Relaxed structures: In4Ta4CO15

A second C atom was put on O sites at different distances from the first, in C-doped InTaO4. All runs used one cell of 24 atoms, in which the atoms and the lattice relaxed.

In4Ta4CO15 (P1), spin-polarized, relaxed in r2SCAN:
24
Lattice="-4.7349 -0.0095 -5.1838 5.0371 0.035 -5.223 4.8591 -5.7886 -0.0059" pbc="T T T"
Ta 2.664 -3.887 -9.106
In 0.272 -0.988 -9.135
O 3.879 -5.125 -8.373
O 3.708 -2.269 -8.155
O 1.626 -3.5 -7.469
O 1.364 -0.726 -7.313
In 5.008 -4.794 -6.483
Ta 2.635 -1.86 -6.524
O 3.89 -0.661 -5.762
O -0.991 -0.669 -5.671
O -1.288 -3.52 -5.553
O 3.628 -3.447 -5.541
O 1.547 -2.249 -4.901
O 6.45 -2.238 -4.902
O 1.307 -5.06 -4.674
O 6.143 -5.084 -4.637
Ta 2.604 -3.867 -3.943
In 0.141 -1.044 -3.85
O 3.787 -5.078 -3.097
O 3.593 -2.28 -2.923
C 1.25 -3.502 -2.303
O 1.255 -0.699 -2.051
In 4.924 -4.743 -1.3
Ta 2.541 -1.868 -1.288

In4Ta4CO15 (P1), spin-polarized, relaxed in PBEsol:
24
Lattice="-4.7332 -0.0081 -5.1753 5.0296 0.0335 -5.2092 4.8563 -5.7904 -0.0033" pbc="T T T"
Ta 2.657 -3.886 -9.086
In 0.272 -0.987 -9.117
O 3.872 -5.13 -8.357
O 3.707 -2.283 -8.135
O 1.622 -3.496 -7.449
O 1.363 -0.727 -7.297
In 5.004 -4.793 -6.473
Ta 2.631 -1.869 -6.505
O -0.992 -0.668 -5.664
O 3.886 -0.664 -5.749
O -1.292 -3.518 -5.547
O 3.618 -3.449 -5.529
O 1.543 -2.252 -4.883
O 6.445 -2.245 -4.888
O 1.299 -5.057 -4.657
O 6.133 -5.087 -4.623
Ta 2.596 -3.859 -3.925
In 0.134 -1.042 -3.844
O 3.779 -5.08 -3.086
O 3.593 -2.283 -2.923
C 1.256 -3.488 -2.283
O 1.251 -0.696 -2.047
In 4.92 -4.746 -1.294
Ta 2.537 -1.876 -1.294

In4Ta4CO15 (P1), spin-polarized, relaxed in HSE06:
24
Lattice="-4.7281 -0.0121 -5.1757 5.0364 0.0347 -5.2208 4.854 -5.7877 -0.0105" pbc="T T T"
Ta 2.667 -3.884 -9.1
In 0.277 -0.985 -9.126
O 3.881 -5.119 -8.372
O 3.705 -2.266 -8.154
O 1.634 -3.504 -7.461
O 1.364 -0.739 -7.307
In 5.003 -4.8 -6.477
Ta 2.638 -1.867 -6.522
O 3.893 -0.672 -5.761
O -0.982 -0.679 -5.664
O -1.289 -3.523 -5.552
O 3.621 -3.453 -5.543
O 1.555 -2.245 -4.893
O 6.451 -2.234 -4.902
O 1.306 -5.05 -4.672
O 6.139 -5.075 -4.633
Ta 2.605 -3.861 -3.945
In 0.147 -1.043 -3.845
O 3.788 -5.066 -3.1
O 3.58 -2.276 -2.925
C 1.251 -3.519 -2.293
O 1.252 -0.71 -2.048
In 4.92 -4.745 -1.304
Ta 2.542 -1.868 -1.286

In2Ta2CO7 (P-1), close pair, relaxed in r2SCAN:
{"group": "P-1", "cell": {"a": 7.123, "b": 7.134, "c": 7.381, "alpha": 114.28, "beta": 115.7, "gamma": 95.52}, "sites": [["C", "2i", 0.4937, 0.9602, 0.5682], ["In", "2i", 0.0223, 0.2636, 0.8138], ["In", "2i", 0.4594, 0.1891, 0.1983], ["O", "2i", 0.0292, 0.5916, 0.3965], ["O", "2i", 0.1206, 0.0829, 0.4228], ["O", "2i", 0.1332, 0.2231, 0.1172], ["O", "2i", 0.2146, 0.6138, 0.1021], ["O", "2i", 0.2784, 0.8673, 0.8793], ["O", "2i", 0.3636, 0.2868, 0.9167], ["O", "2i", 0.3715, 0.4649, 0.5971], ["Ta", "2i", 0.0294, 0.2901, 0.3258], ["Ta", "2i", 0.4772, 0.2789, 0.7232]]}

In2Ta2CO7 (P-1), close pair, relaxed in PBEsol:
{"group": "P-1", "cell": {"a": 7.114, "b": 7.13, "c": 7.367, "alpha": 115.75, "beta": 114.87, "gamma": 95.11}, "sites": [["C", "2i", 0.4623, 0.994, 0.5695], ["In", "2i", 0.2383, 0.4774, 0.1882], ["In", "2i", 0.3126, 0.0392, 0.7963], ["O", "2i", 0.0347, 0.1296, 0.4066], ["O", "2i", 0.09, 0.5273, 0.3954], ["O", "2i", 0.1155, 0.713, 0.1039], ["O", "2i", 0.2037, 0.1325, 0.0748], ["O", "2i", 0.2802, 0.3676, 0.8854], ["O", "2i", 0.369, 0.7786, 0.878], ["O", "2i", 0.4139, 0.3745, 0.5704], ["Ta", "2i", 0.2107, 0.4707, 0.6753], ["Ta", "2i", 0.2144, 0.0214, 0.2724]]}

In2Ta2CO7 (P-1), close pair, relaxed in HSE06:
{"group": "P-1", "cell": {"a": 7.107, "b": 7.13, "c": 7.382, "alpha": 114.16, "beta": 115.68, "gamma": 95.62}, "sites": [["C", "2i", 0.4945, 0.9597, 0.568], ["In", "2i", 0.0228, 0.2648, 0.8156], ["In", "2i", 0.4586, 0.1883, 0.1968], ["O", "2i", 0.0277, 0.5914, 0.3957], ["O", "2i", 0.1207, 0.0819, 0.4205], ["O", "2i", 0.1342, 0.2251, 0.1191], ["O", "2i", 0.2163, 0.6144, 0.104], ["O", "2i", 0.2777, 0.8671, 0.8779], ["O", "2i", 0.362, 0.2837, 0.9132], ["O", "2i", 0.3715, 0.4658, 0.5988], ["Ta", "2i", 0.0301, 0.2909, 0.3271], ["Ta", "2i", 0.4753, 0.2767, 0.7205]]}

In2Ta2CO7 (P1), middle pair, spin-polarized, relaxed in r2SCAN:
24
Lattice="-4.8038 -0.1317 -5.249 4.9793 0.0037 -5.1707 4.8093 -5.8602 -0.0346" pbc="T T T"
In 0.141 -1.163 -9.163
Ta 2.648 -3.939 -9.118
O 3.776 -5.298 -8.429
O 3.694 -2.379 -8.102
O 1.554 -3.651 -7.49
O 1.282 -0.911 -7.348
In 4.844 -5.038 -6.556
Ta 2.559 -1.987 -6.489
O -1.137 -0.819 -5.752
O 3.778 -0.758 -5.72
O -1.323 -3.656 -5.645
O 3.51 -3.611 -5.567
O 1.439 -2.396 -4.878
O 1.194 -5.233 -4.777
O 6.431 -2.248 -4.813
C 6.058 -5.162 -4.646
Ta 2.426 -4.016 -4.005
In 0.029 -1.053 -3.926
O 3.627 -5.137 -3.076
O 3.493 -2.326 -2.981
C 1.265 -3.622 -2.178
O 1.17 -0.741 -2.073
In 4.883 -4.817 -1.36
Ta 2.478 -1.896 -1.358

In2Ta2CO7 (P1), far pair, relaxed in r2SCAN:
24
Lattice="-4.7791 -0.0064 -5.2901 4.9615 -0.0722 -5.2176 4.9113 -5.9416 -0.0076" pbc="T T T"
Ta 2.608 -4.073 -9.197
In 0.248 -1.032 -9.213
O 3.821 -5.332 -8.509
O 3.616 -2.475 -8.282
O 1.61 -3.684 -7.525
O 1.355 -0.808 -7.388
In 4.947 -4.931 -6.587
Ta 2.501 -2.092 -6.635
C 4.435 -1.178 -6.114
O -1.119 -0.634 -5.87
O -1.216 -3.557 -5.597
O 3.65 -3.441 -5.58
O 1.348 -5.076 -4.867
O 1.543 -2.222 -4.923
O 6.487 -2.444 -4.78
O 6.141 -5.291 -4.623
In -0.084 -1.042 -4.073
Ta 2.52 -3.92 -3.866
O 3.814 -5.166 -3.086
O 3.617 -2.327 -2.919
C 1.373 -3.527 -2.274
O 0.526 -1.073 -1.685
In 4.911 -4.727 -1.3
Ta 2.473 -2.191 -1.29

In2Ta2CO7 (P1), far pair, relaxed in PBEsol:
24
Lattice="-4.7543 0.0062 -5.2925 4.9117 -0.067 -5.198 4.8778 -5.9714 0.0139" pbc="T T T"
O 1.678 -2.436 -10.019
In 0.197 -1.024 -9.222
Ta 2.541 -4.064 -9.144
O 3.742 -5.353 -8.473
O 3.613 -2.492 -8.232
O 1.559 -3.654 -7.479
O 1.334 -0.808 -7.38
In 4.884 -4.973 -6.568
Ta 2.512 -2.053 -6.599
C 4.432 -1.088 -6.137
O -1.122 -0.65 -5.858
O -1.236 -3.547 -5.574
O 3.563 -3.512 -5.574
O 1.558 -2.19 -4.878
O 1.327 -5.082 -4.836
O 6.068 -5.294 -4.6
In -0.076 -1.035 -4.056
Ta 2.512 -3.928 -3.896
O 3.763 -5.177 -3.119
O 3.581 -2.351 -2.893
C 1.318 -3.534 -2.253
O 0.624 -1.185 -1.692
In 4.832 -4.778 -1.274
Ta 2.463 -2.174 -1.254

In2Ta2CO7 (P1), far pair, relaxed in HSE06:
24
Lattice="-4.7877 0.002 -5.2812 4.9809 -0.083 -5.2181 4.9372 -5.9452 -0.0135" pbc="T T T"
Ta 2.645 -4.077 -9.2
In 0.263 -1.031 -9.191
O 3.858 -5.326 -8.515
O 3.636 -2.472 -8.281
O 1.643 -3.693 -7.528
O 1.377 -0.824 -7.393
In 4.971 -4.917 -6.581
Ta 2.507 -2.109 -6.635
C 4.457 -1.234 -6.08
O -1.097 -0.632 -5.874
O -1.209 -3.57 -5.602
O 3.68 -3.424 -5.584
O 1.357 -5.063 -4.873
O 1.552 -2.226 -4.933
O 6.531 -2.462 -4.79
O 6.174 -5.3 -4.605
In -0.087 -1.039 -4.079
Ta 2.535 -3.918 -3.858
O 3.835 -5.161 -3.08
O 3.623 -2.332 -2.926
C 1.391 -3.534 -2.276
O 0.492 -1.043 -1.653
In 4.947 -4.712 -1.318
Ta 2.482 -2.216 -1.298
